Relaxed structures: ZrAl3

In ZrAl3, one Zr atom in 8 was replaced by V or Ta. All runs used one cell of 32 atoms, in which the atoms and the lattice relaxed.

ZrAl3 (Pm-3m), relaxed in r2SCAN (our DFT code):
{"group": "Pm-3m", "cell": {"a": 4.085}, "sites": [["Al", "3c", 0, 0.5, 0.5], ["Zr", "1a", 0, 0, 0]]}

ZrAl3 (Pm-3m), relaxed in LDA (our DFT code):
{"group": "Pm-3m", "cell": {"a": 4.038}, "sites": [["Al", "3c", 0, 0.5, 0.5], ["Zr", "1a", 0, 0, 0]]}

ZrAl3 (Pm-3m), relaxed in r2SCAN+SOC (our DFT code):
{"group": "Pm-3m", "cell": {"a": 4.085}, "sites": [["Al", "3c", 0, 0.5, 0.5], ["Zr", "1a", 0, 0, 0]]}

V substituting for Zr in ZrAl3 (Pm-3m), 1 in 8, relaxed in r2SCAN (our DFT code):
{"group": "Pm-3m", "cell": {"a": 8.122}, "sites": [["Al", "12i", 0, 0.2451, 0.2451], ["Al", "12j", 0.2484, 0.2484, 0.5], ["V", "1a", 0, 0, 0], ["Zr", "1b", 0.5, 0.5, 0.5], ["Zr", "3c", 0, 0.5, 0.5], ["Zr", "3d", 0, 0, 0.5]]}

V substituting for Zr in ZrAl3 (Pm-3m), 1 in 8, relaxed in PBEsol (VASP):
{"group": "Pm-3m", "cell": {"a": 8.1}, "sites": [["Al", "12i", 0, 0.2452, 0.2452], ["Al", "12j", 0.2484, 0.2484, 0.5], ["V", "1a", 0, 0, 0], ["Zr", "1b", 0.5, 0.5, 0.5], ["Zr", "3c", 0, 0.5, 0.5], ["Zr", "3d", 0, 0, 0.5]]}

V substituting for Zr in ZrAl3 (Pm-3m), 1 in 8, relaxed in LDA (our DFT code):
{"group": "Pm-3m", "cell": {"a": 8.03}, "sites": [["Al", "12i", 0, 0.2451, 0.2451], ["Al", "12j", 0.2485, 0.2485, 0.5], ["V", "1a", 0, 0, 0], ["Zr", "1b", 0.5, 0.5, 0.5], ["Zr", "3c", 0, 0.5, 0.5], ["Zr", "3d", 0, 0, 0.5]]}

V substituting for Zr in ZrAl3 (Pm-3m), 1 in 8, relaxed in r2SCAN+SOC (our DFT code):
{"group": "Pm-3m", "cell": {"a": 8.122}, "sites": [["Al", "12i", 0, 0.2452, 0.2452], ["Al", "12j", 0.2484, 0.2484, 0.5], ["V", "1a", 0, 0, 0], ["Zr", "1b", 0.5, 0.5, 0.5], ["Zr", "3c", 0, 0.5, 0.5], ["Zr", "3d", 0, 0, 0.5]]}

Ta substituting for Zr in ZrAl3 (Pm-3m), 1 in 8, relaxed in r2SCAN (our DFT code):
{"group": "Pm-3m", "cell": {"a": 8.141}, "sites": [["Al", "12i", 0, 0.2475, 0.2475], ["Al", "12j", 0.249, 0.249, 0.5], ["Ta", "1a", 0, 0, 0], ["Zr", "1b", 0.5, 0.5, 0.5], ["Zr", "3c", 0, 0.5, 0.5], ["Zr", "3d", 0, 0, 0.5]]}

Ta substituting for Zr in ZrAl3 (Pm-3m), 1 in 8, relaxed in PBEsol (VASP):
{"group": "Pm-3m", "cell": {"a": 8.118}, "sites": [["Al", "12i", 0, 0.2476, 0.2476], ["Al", "12j", 0.249, 0.249, 0.5], ["Ta", "1a", 0, 0, 0], ["Zr", "1b", 0.5, 0.5, 0.5], ["Zr", "3c", 0, 0.5, 0.5], ["Zr", "3d", 0, 0, 0.5]]}

Ta substituting for Zr in ZrAl3 (Pm-3m), 1 in 8, relaxed in LDA (our DFT code):
{"group": "Pm-3m", "cell": {"a": 8.049}, "sites": [["Al", "12i", 0, 0.2477, 0.2477], ["Al", "12j", 0.2491, 0.2491, 0.5], ["Ta", "1a", 0, 0, 0], ["Zr", "1b", 0.5, 0.5, 0.5], ["Zr", "3c", 0, 0.5, 0.5], ["Zr", "3d", 0, 0, 0.5]]}

Ta substituting for Zr in ZrAl3 (Pm-3m), 1 in 8, relaxed in r2SCAN+SOC (our DFT code):
{"group": "Pm-3m", "cell": {"a": 8.14}, "sites": [["Al", "12i", 0, 0.2475, 0.2475], ["Al", "12j", 0.249, 0.249, 0.5], ["Ta", "1a", 0, 0, 0], ["Zr", "1b", 0.5, 0.5, 0.5], ["Zr", "3c", 0, 0.5, 0.5], ["Zr", "3d", 0, 0, 0.5]]}
